CuBGe4N4 (P-43m)

This crystal was derived from CuBC4N4 (P-43m) by replacing C by Ge.

Structure relaxed by HSE06 in the program VASP. Relaxed separately: r2SCAN (VASP) and the machine-learned potential PET-MAD-S 1.6+D3(BJ).

Computing times, on virtual CPUs of a shared Intel Xeon server
Method | k-points | One run
HSE06 (VASP) | 4×4×4 | not given
r2SCAN (VASP) | 4×4×4 | not given
SCAN (GPAW) | 4×4×4 | 4.8 min on 2 CPUs
v2-sregTM (VASP) | 4×4×4 | not given
CAM-B3LYP (VASP) | 2×2×2 | not given
PET-MAD-S 1.6+D3(BJ) | n/a | under 1 s on 1 CPU
PBEsol+DMFT (w2dynamics) | 6×6×6 | not given
One run is the wall time to compute the 10-atom cell from scratch, at fixed geometry with those k-points, plus any analysis of its bands, orbitals and charges, which differs between methods. Semilocal runs correct the energies, forces and stresses of HSE06 (VASP) for a coarse k-mesh, and a single run's time leaves them out. DMFT's k-points and times are for primitive cells, which can have fewer atoms, and one run covers its bands and all the iterations of its loop.

A machine-learned potential finds that this structure, once disturbed, distorts and gains at least 657 meV per atom.

The crystal is cubic (P-43m). Its primitive cell in POSCAR format:
CuBGe4N4
1.0
6.4569 0 0
0 6.4569 0
0 0 6.4569
B Ge N Cu
1 4 4 1
Direct
0.5 0.5 0.5
0.3175 0.3175 0.3175
0.3175 0.6825 0.6825
0.6825 0.6825 0.3175
0.6825 0.3175 0.6825
0.1728 0.1728 0.1728
0.1728 0.8272 0.8272
0.8272 0.8272 0.1728
0.8272 0.1728 0.8272
0 0 0

Property | Method and value
Band gap (eV) | HSE06 gives 1.47, r2SCAN gives 0.79
Formation energy (eV/atom) | HSE06 gives 1.439, r2SCAN gives 1.321, PET-MAD-S 1.6+D3(BJ) gives 1.304
Volume per atom (Å³) | HSE06 gives 26.92, r2SCAN gives 26.49, PET-MAD-S 1.6+D3(BJ) gives 26.10
Harmonic-mean electron mass (m_e) | r2SCAN gives 0.451

In HSE06 the gap is indirect; the valence edge is mainly Cu d and N p. In VASP, PBEsol gives a formation energy of 1.272 eV/atom (while in GPAW it gives 1.385 eV/atom) and a volume per atom of 26.25 Å³ (while in GPAW it gives 26.89 Å³). CAM-B3LYP typically makes a semiconductor's gap 2.5 eV too wide. The hybrid CAM-B3LYP in the program VASP disagrees on the band gap, giving 3.90 eV. Dynamical mean-field theory (PBEsol+DMFT in w2dynamics; U = 9.4 eV and J = 0.98 eV on Cu d; a static U of 6 eV on N p) describes the paramagnet at 600 K. Such results depend on U and J, and a gap is typically 0.6 eV off. The paramagnet is an insulator, whose states are 11% Cu d just below the gap and 0% just above. It has a gap of about 1.9 eV and no large unscreened d moment.

At 0 K, PBEsol in the program GPAW finds it unstable, with imaginary vibration at the zone centre (down to 105i cm⁻¹). In HSE06 it is unstable against its elements.